Relaxed structures: In3AlN4

One point defect at a time was put into In3AlN4: In-on-Al antisite; Al-on-In antisite (site 2 of 3); Ar interstitial. The perfect cell has 32 atoms. Its lattice was held, and the atoms relaxed.

In3AlN4 (Pm), relaxed in rev-vdW-DF2 (CP2K):
{"group": "Pm", "cell": {"a": 5.619, "b": 3.447, "c": 6.024, "beta": 90.24}, "sites": [["Al", "1a", 0.4977, 0, 0.6648], ["In", "1a", 0.9981, 0, 0.3437], ["In", "1b", 0.5002, 0.5, 0.1647], ["In", "1b", 0.9981, 0.5, 0.8246], ["N", "1a", 0.1602, 0, 0.6698], ["N", "1a", 0.6099, 0, 0.3649], ["N", "1b", 0.1136, 0.5, 0.1637], ["N", "1b", 0.6023, 0.5, 0.8037]]}

A neutral In-on-Al antisite in In3AlN4 (Pm), 32-atom cell, relaxed in r2SCAN (VASP):
32
Lattice="0 -5.5387 5.9665 0 5.5738 5.9795 -6.8372 -5.5563 -0.0065" pbc="T T T"
N -1.693 -2.241 1.185
Al -3.385 -2.781 1.989
N 0 0.683 1.972
N 0 -2.205 3.821
N -3.446 -2.148 3.774
In -3.421 -5.553 3.907
In -3.417 0.003 3.914
In 0 -0.048 3.954
N 0 3.487 3.999
In -5.084 -8.316 4.947
N -5.129 -4.904 4.972
N -1.737 -4.899 5.005
In -5.108 -2.763 5.018
In -1.754 -2.76 4.953
N -1.708 0.652 4.979
In -1.729 2.794 5.024
N -4.938 -7.66 7.019
In -1.74 -5.597 7.001
In -5.102 -5.493 7.001
N -1.899 -2.104 7.026
In -5.097 -0.041 7.008
In -1.735 0.063 7.007
N -5.144 -2.223 7.158
N -3.398 -4.64 7.949
In 0 -2.739 7.945
Al -3.452 -2.763 7.962
N -3.439 0.916 7.955
N 0 0.878 7.956
Al 0 2.773 7.989
N -3.391 -2.13 9.747
In 0 0.083 9.941
N -5.101 -4.882 10.977

A neutral In-on-Al antisite in In3AlN4 (Pm), 32-atom cell, relaxed in PBEsol (VASP):
32
Lattice="0 -5.5309 5.948 0 5.5672 5.9621 -6.8272 -5.5491 -0.0071" pbc="T T T"
N -1.692 -2.234 1.177
Al -3.382 -2.776 1.981
N 0 0.68 1.965
N 0 -2.197 3.814
N -3.441 -2.142 3.77
In -3.415 -5.547 3.898
In -3.412 0.003 3.905
In 0 -0.046 3.945
N 0 3.483 3.988
In -5.078 -8.304 4.932
In -1.749 -2.755 4.939
N -5.121 -4.894 4.957
N -1.733 -4.889 4.988
In -5.101 -2.759 5.002
N -1.706 0.655 4.964
In -1.726 2.79 5.009
N -4.939 -7.65 6.997
In -1.737 -5.591 6.979
In -5.096 -5.49 6.979
N -1.888 -2.101 7.004
In -5.09 -0.042 6.986
In -1.731 0.059 6.986
N -5.135 -2.216 7.132
N -3.394 -4.64 7.923
Al -3.445 -2.758 7.936
In 0 -2.737 7.921
N -3.434 0.909 7.93
N 0 0.875 7.93
Al 0 2.775 7.962
N -3.386 -2.124 9.725
In 0 0.082 9.91
N -5.094 -4.871 10.943

A neutral Al-on-In antisite (site 2 of 3) in In3AlN4 (Pm), 32-atom cell, relaxed in r2SCAN (VASP):
32
Lattice="0 -5.5387 5.9665 0 5.5738 5.9795 -6.8372 -5.5563 -0.0065" pbc="T T T"
N -1.69 -2.223 1.165
Al -3.418 -2.791 1.989
N 0 0.926 2
N -3.404 -2.17 3.797
N 0 -2.137 3.809
In -3.4 -5.549 3.925
In -3.438 0.007 3.931
In 0 0.009 3.937
N -1.544 -5.006 4.885
In -5.147 -8.373 4.964
N -5.121 -4.878 5.011
In -1.691 -2.817 4.97
In -5.155 -2.71 4.962
N -1.716 0.678 5.017
In -1.682 2.847 4.968
In -5.149 -5.531 7.048
In -1.673 -5.542 6.978
In -5.164 0.015 6.984
N -5.123 -7.745 7.109
N -5.147 -2.205 7.138
N -1.714 -2.189 7.115
In -1.688 0.025 7.055
N -3.392 -4.667 7.925
N -3.445 0.889 7.931
Al -3.419 -2.774 7.962
Al 0 -2.716 7.982
Al 0 2.748 8.02
N 0 0.828 8.167
N 0 -1.921 9.745
N -3.433 -2.153 9.77
Al 0 0.014 9.905
N -5.294 -4.988 10.858

A neutral Al-on-In antisite (site 2 of 3) in In3AlN4 (Pm), 32-atom cell, relaxed in PBEsol (VASP):
32
Lattice="0 -5.5309 5.948 0 5.5672 5.9621 -6.8272 -5.5491 -0.0071" pbc="T T T"
N -1.688 -2.216 1.157
Al -3.412 -2.785 1.98
N 0 0.917 1.991
N -3.399 -2.163 3.793
N 0 -2.133 3.803
In -3.396 -5.542 3.915
In -3.432 0.007 3.922
In 0 0.008 3.927
N -1.547 -4.992 4.873
In -5.147 -2.707 4.948
In -5.138 -8.361 4.95
N -5.115 -4.869 4.995
In -1.689 -2.812 4.957
N -1.713 0.68 5.002
In -1.68 2.842 4.955
In -5.141 -5.527 7.025
In -1.672 -5.537 6.956
In -5.155 0.012 6.963
In -1.686 0.022 7.032
N -5.116 -7.733 7.084
N -5.139 -2.198 7.112
N -1.711 -2.184 7.091
N -3.388 -4.665 7.9
Al -3.415 -2.766 7.935
N -3.439 0.884 7.907
Al 0 -2.712 7.955
Al 0 2.748 7.99
N 0 0.824 8.135
N -3.428 -2.145 9.748
N 0 -1.921 9.723
Al 0 0.016 9.877
N -5.28 -4.974 10.828

A neutral Al-on-In antisite (site 2 of 3) in In3AlN4 (Pm), 32-atom cell, relaxed in rev-vdW-DF2 (CP2K):
32
Lattice="0 -5.601 6.0171 0 5.6365 6.0302 -6.8944 -5.6188 -0.0066" pbc="T T T"
N -1.704 -2.251 1.182
Al -3.446 -2.823 2.004
N 0 0.946 2.018
N -3.432 -2.195 3.824
N 0 -2.162 3.834
In -3.427 -5.615 3.957
In -3.467 0.004 3.964
In 0 0.005 3.97
N -1.551 -5.062 4.924
In -5.19 -8.471 5.007
In -1.705 -2.852 5.014
In -5.2 -2.74 5.004
In -1.694 2.879 5.01
N -5.164 -4.929 5.054
N -1.73 0.689 5.061
In -1.686 -5.608 7.037
In -5.209 0.011 7.044
In -5.193 -5.599 7.11
In -1.701 0.02 7.116
N -5.166 -7.836 7.176
N -5.19 -2.233 7.205
N -1.729 -2.217 7.183
N -3.42 -4.711 7.99
Al -3.448 -2.805 8.028
N -3.474 0.908 7.997
Al 0 -2.745 8.051
Al 0 2.777 8.087
N 0 0.844 8.243
N -3.462 -2.177 9.847
N 0 -1.93 9.82
Al 0 0.016 9.987
N -5.344 -5.044 10.947

A neutral Ar interstitial in In3AlN4 (Pm), 32-atom cell, relaxed in r2SCAN (VASP):
33
Lattice="0 -5.5387 5.9665 0 5.5738 5.9795 -6.8372 -5.5563 -0.0065" pbc="T T T"
N -1.98 -2.308 1.418
N -0.06 0.971 2.048
Al -3.549 -2.889 2.108
N -6.775 -7.7 3.764
N -3.491 -2.251 3.924
In -6.791 -5.557 3.959
In -3.37 -5.596 3.952
In -3.34 -0.099 4.026
In -4.998 -8.294 4.893
In -5.335 -2.786 4.853
N -1.664 -4.936 5.01
In -1.662 -2.81 4.991
N -5.07 -4.927 5.053
N -1.64 0.66 5.06
In -1.52 2.829 5.327
N -6.427 -1.762 6.442
In -5.313 0.121 6.895
In -1.587 -5.739 6.991
N -5.024 -7.71 7.075
In -4.977 -5.475 7.104
N -1.422 -2.168 7.055
In -1.675 0.003 7.07
Ar -4.172 -2.329 7.426
Al -6.637 -8.269 7.826
N -6.775 -4.61 7.943
N -3.528 0.766 7.949
Al -0.249 2.815 7.972
N -3.141 -4.736 8.082
Al -2.296 -3.081 8.496
N -0.151 -2.167 9.559
In -6.822 -5.582 9.875
N -3.121 -2.183 9.952
N -5.091 -4.841 10.859

A neutral Ar interstitial in In3AlN4 (Pm), 32-atom cell, relaxed in PBEsol (VASP):
33
Lattice="0 -5.5309 5.948 0 5.5672 5.9621 -6.8272 -5.5491 -0.0071" pbc="T T T"
N -1.966 -2.299 1.424
N -0.076 0.973 2.042
Al -3.544 -2.886 2.103
N -6.762 -7.688 3.765
In -6.784 -5.55 3.948
In -3.368 -5.592 3.936
N -3.489 -2.244 3.918
In -3.342 -0.099 4.014
In -5.329 -2.783 4.836
In -4.988 -8.284 4.875
N -5.064 -4.916 5.03
N -1.666 -4.927 4.99
In -1.663 -2.806 4.974
N -1.643 0.667 5.038
In -1.521 2.826 5.325
N -6.409 -1.757 6.415
In -5.309 0.117 6.875
N -5.003 -7.687 7.038
In -1.594 -5.731 6.965
N -1.421 -2.158 7.022
In -1.675 0 7.045
In -4.968 -5.462 7.078
Ar -4.165 -2.329 7.427
Al -6.616 -8.248 7.783
N -6.765 -4.614 7.918
N -3.525 0.761 7.918
Al -0.233 2.81 7.954
N -3.141 -4.731 8.055
Al -2.252 -3.089 8.492
N -0.169 -2.17 9.526
In -6.818 -5.582 9.847
N -3.114 -2.175 9.934
N -5.092 -4.833 10.823
